Relaxed structures: CuAlO2

In CuAlO2, every O atom was replaced by S or Se. Each began in the structure of CuAlO2, and the atoms and the lattice relaxed within its symmetry.

CuAlS2 (P63/mmc), relaxed in r2SCAN:
{"group": "P6_3/mmc", "cell": {"a": 3.538, "c": 13.659}, "sites": [["Al", "2a", 0, 0, 0], ["Cu", "2c", "1/3", "2/3", 0.25], ["S", "4f", "1/3", "2/3", 0.0939]]}

CuAlS2 (P63/mmc), relaxed in r2SCAN+D3(BJ)-ATM:
{"group": "P6_3/mmc", "cell": {"a": 3.518, "c": 13.637}, "sites": [["Al", "2a", 0, 0, 0], ["Cu", "2c", "1/3", "2/3", 0.25], ["S", "4f", "1/3", "2/3", 0.0941]]}

CuAlSe2 (P63/mmc), relaxed in r2SCAN:
{"group": "P6_3/mmc", "cell": {"a": 3.748, "c": 14.437}, "sites": [["Al", "2a", 0, 0, 0], ["Cu", "2c", "1/3", "2/3", 0.25], ["Se", "4f", "1/3", "2/3", 0.094]]}

CuAlSe2 (P63/mmc), relaxed in r2SCAN+D3(BJ)-ATM:
{"group": "P6_3/mmc", "cell": {"a": 3.725, "c": 14.412}, "sites": [["Al", "2a", 0, 0, 0], ["Cu", "2c", "1/3", "2/3", 0.25], ["Se", "4f", "1/3", "2/3", 0.0942]]}
